Relaxed structures: SrBi2S4

The crystal structure of SrBi2S4 was changed from R3m to R-3m or Cmcm. The composition was held, and the atoms and the lattice relaxed within each structure's symmetry.

SrBi2S4 (R3m), relaxed in r2SCAN+D3(BJ) (VASP):
{"group": "R3m", "cell": {"a": 4.14, "c": 36.799}, "sites": [["Bi", "3a", 0, 0, 0.0007], ["Bi", "3a", 0, 0, 0.4345], ["S", "3a", 0, 0, 0.1368], ["S", "3a", 0, 0, 0.2914], ["S", "3a", 0, 0, 0.7094], ["S", "3a", 0, 0, 0.8611], ["Sr", "3a", 0, 0, 0.566]]}

SrBi2S4 (R3m), relaxed in rev-vdW-DF2 (VASP):
{"group": "R3m", "cell": {"a": 4.151, "c": 36.747}, "sites": [["Bi", "3a", 0, 0, 0.5653], ["Bi", "3a", 0, 0, 0.9995], ["S", "3a", 0, 0, 0.1393], ["S", "3a", 0, 0, 0.2904], ["S", "3a", 0, 0, 0.7098], ["S", "3a", 0, 0, 0.8618], ["Sr", "3a", 0, 0, 0.4339]]}

SrBi2S4 (Cmcm), relaxed in r2SCAN+D3(BJ) (VASP):
{"group": "Cmcm", "cell": {"a": 4.018, "b": 13.267, "c": 13.623}, "sites": [["Bi", "8f", 0, 0.3661, 0.5718], ["S", "4a", 0, 0, 0], ["S", "4c", 0, 0.455, 0.75], ["S", "8f", 0, 0.2719, 0.1183], ["Sr", "4c", 0, 0.114, 0.75]]}

SrBi2S4 (Cmcm), relaxed in rev-vdW-DF2 (VASP):
{"group": "Cmcm", "cell": {"a": 4.035, "b": 13.318, "c": 13.657}, "sites": [["Bi", "8f", 0, 0.3659, 0.5719], ["S", "4a", 0, 0, 0], ["S", "4c", 0, 0.4564, 0.75], ["S", "8f", 0, 0.2728, 0.119], ["Sr", "4c", 0, 0.1139, 0.75]]}
